Ta6W5Ru (Immm)

The starting structure is a calculated one from the Alexandria database (agm006074714).

The geometry is from r2SCAN (our DFT code, 500 eV cutoff) under symmetry constraints. Single-point runs followed with the hybrid HSE06 (our DFT code). Values from PBEsol (our DFT code) and the machine-learned potential MACE-MPA-0 follow a separate relaxation.

Computing times, on virtual CPUs of a shared AMD EPYC server
Method | k-points | One run
r2SCAN (our DFT code) | 8×8×8 | 1.7 min on 2 CPUs
r2SCAN (VASP) | 8×8×8 | not given
PBEsol (our DFT code) | 8×8×8 | 63 s on 2 CPUs
r2SCAN (our DFT code, second run) | 8×8×8 | 58 s on 2 CPUs
HSE06 (our DFT code) | 8×8×8 | 76 s on 16 CPUs
MACE-MPA-0 | n/a | under 1 s on 1 CPU
One run is the wall time to compute the 12-atom cell from scratch, at fixed geometry with those k-points, plus any analysis of its bands, orbitals and charges, which differs between methods.

HSE06 tends to make a metal's bands too wide and its moments too large, so a GGA is often nearer to measurement. The density of states is a broadened average over interpolated bands, and can be 20% or more from the value at the Fermi level itself.

The crystal is orthorhombic (Immm). Its primitive cell in POSCAR format:
Ta6W5Ru
1.0
4.5494 0 0
0 6.4289 0
2.2747 -3.2145 6.8124
Ru Ta W
1 6 5
Direct
0.5 0.5 0
0 0.2509 0
0 0.7491 0
0.6661 0.5834 0.6679
0.3339 0.4166 0.3321
0.6661 0.0845 0.6679
0.3339 0.9155 0.3321
0.5 0 0
0.8338 0.1662 0.3324
0.1662 0.8338 0.6676
0.1667 0.3333 0.6666
0.8333 0.6667 0.3334

Formation energy (eV/atom): r2SCAN gives −0.189, PBEsol gives −0.174, MACE-MPA-0 gives −0.176
Volume per atom (Å³): r2SCAN gives 16.60, PBEsol gives 16.33, MACE-MPA-0 gives 16.91
Bulk modulus (GPa): PBEsol gives 267, MACE-MPA-0 gives 309
Density of states within 0.4 eV of E_F (states/eV per atom): r2SCAN gives 0.55, HSE06 gives 0.49, PBEsol gives 0.55
Shear modulus (GPa): PBEsol gives 111, MACE-MPA-0 gives 114
Debye temperature from elasticity (K): PBEsol gives 328, MACE-MPA-0 gives 335

It has no band gap in r2SCAN, and the states at the Fermi level are mainly W d and Ta d. It has none in HSE06 either.

At 0 K, PBEsol finds no imaginary vibration at the zone centre.